Crystal record: PbHgSeTe (P-6m2)

This crystal was derived from SnHgSeTe (P-6m2; itself made from GaSe by substitution) by replacing Sn by Pb.

Method
We optimised the atoms and lattice with plane-wave r2SCAN+rVV10 in our DFT code, keeping the symmetry. For comparison we relaxed it with rVV10 (our DFT code).

Computing times, on virtual CPUs of a shared AMD EPYC server
Method | k-points | One run
r2SCAN+rVV10 (our DFT code) | 9×9×3 | 98 s on 1 CPU
r2SCAN+rVV10 (VASP) | 9×9×3 | not given
rVV10 (our DFT code) | 9×9×3 | 66 s on 1 CPU
r2SCAN (our DFT code) | 9×9×3 | 66 s on 1 CPU
v2-sregTM (VASP) | 9×9×3 | not given
HISS (our DFT code) | 5×5×2 | 2.3 min on 2 CPUs
HSE06 (our DFT code) | 9×9×3 | 88 s on 12 CPUs
One run is the wall time to compute the 8-atom cell from scratch, at fixed geometry with those k-points, plus any analysis of its bands, orbitals and charges, which differs between methods.

A machine-learned potential finds that this structure, once disturbed, distorts and gains at least 169 meV per atom. The density of states is a broadened average over interpolated bands, and can be 20% or more from the value at the Fermi level itself.

Structure
data_PbHgSeTe
_symmetry_space_group_name_H-M 'P-6m2'
_symmetry_Int_Tables_number 187
_cell_length_a 4.933
_cell_length_b 4.933
_cell_length_c 14.436
_cell_angle_alpha 90
_cell_angle_beta 90
_cell_angle_gamma 120
loop_
_atom_site_label
_atom_site_fract_x
_atom_site_fract_y
_atom_site_fract_z
Se1 0 0 0.1239
Pb1 0.6667 0.3333 0.149
Te1 0.6667 0.3333 0.3641
Hg1 0 0 0.3162

Properties
Property | Method and value
Formation energy (eV/atom) | r2SCAN+rVV10 gives −0.169, rVV10 gives −0.098
Volume per atom (Å³) | r2SCAN+rVV10 gives 38.03, rVV10 gives 38.96
Density of states at E_F (states/eV per atom) | r2SCAN+rVV10 gives 0.12, rVV10 gives 0.18
Highest phonon at Γ (cm⁻¹) | r2SCAN+rVV10 gives 154, rVV10 gives 145

It has no band gap in r2SCAN+rVV10. It has none in HSE06 either.

Stability
At 0 K, r2SCAN+rVV10 finds a vibration that is very soft or unstable.